Crystal record: MoW7N8 (Imm2)

This crystal was derived from MoN (P63/mmc) by replacing 87.5% of the Mo by W in an ordered pattern.

Method
Our DFT code relaxed the cell in r2SCAN, with our DFT code's soft PAW datasets, plane waves to 500 eV, Gaussian smearing of 0.1 eV. That geometry also served for the hybrid HSE06 (our DFT code). A copy was also relaxed with PBEsol (our DFT code) and the machine-learned potential PET-OMat-S.

Computing times, on virtual CPUs of a shared AMD EPYC server
Method | k-points | One run
r2SCAN (our DFT code) | 10×10×10 | 4.5 min on 4 CPUs
r2SCAN (VASP) | 10×10×10 | not given
PBEsol (our DFT code) | 10×10×10 | 7.6 min on 1 CPU
r2SCAN+D3(BJ)-ATM (our DFT code) | 10×10×10 | 4.2 min on 6 CPUs
HSE06 (our DFT code) | 10×10×10 | 15 min on 16 CPUs
PET-OMat-S | n/a | under 1 s on 1 CPU
One run is the wall time to compute the 16-atom cell from scratch, at fixed geometry with those k-points, plus any analysis of its bands, orbitals and charges, which differs between methods.

HSE06 tends to make a metal's bands too wide and its moments too large, so a GGA is often nearer to measurement. The density of states is a broadened average over interpolated bands, and can be 20% or more from the value at the Fermi level itself.

Structure
The crystal is orthorhombic, Imm2 (No. 44), with a = 2.839 Å, b = 23.138 Å, c = 4.915 Å. Its sites are N 4d (0, 0.1906, 0.667), 4d (0, 0.3091, 0.666), 4d (0, 0.0597, 0.336), 4d (0, 0.4392, 0.331); W 4d (0, 0.1242, 0.000), 4d (0, 0.3753, 0.999), 4d (0, 1/4, 0.000), 2b (0, 1/2, 0.001); Mo 2a (0, 0, 0.999).

Properties
Formation energy (eV/atom): r2SCAN gives −0.298, PBEsol gives −0.412, PET-OMat-S gives −0.299
Volume per atom (Å³): r2SCAN gives 10.09, PBEsol gives 9.96, PET-OMat-S gives 10.27
Bulk modulus (GPa): PET-OMat-S gives 373
Density of states within 0.4 eV of E_F (states/eV per atom): r2SCAN gives 0.32, HSE06 gives 0.25, PBEsol gives 0.34

It has no band gap in r2SCAN, and the states at the Fermi level are mainly W d. It has none in HSE06 either.

Stability
At 0 K, PBEsol finds no imaginary vibration at the zone centre. Its r2SCAN energy of mixing from MoN and WN in the P63/mmc structure is +7 meV/atom.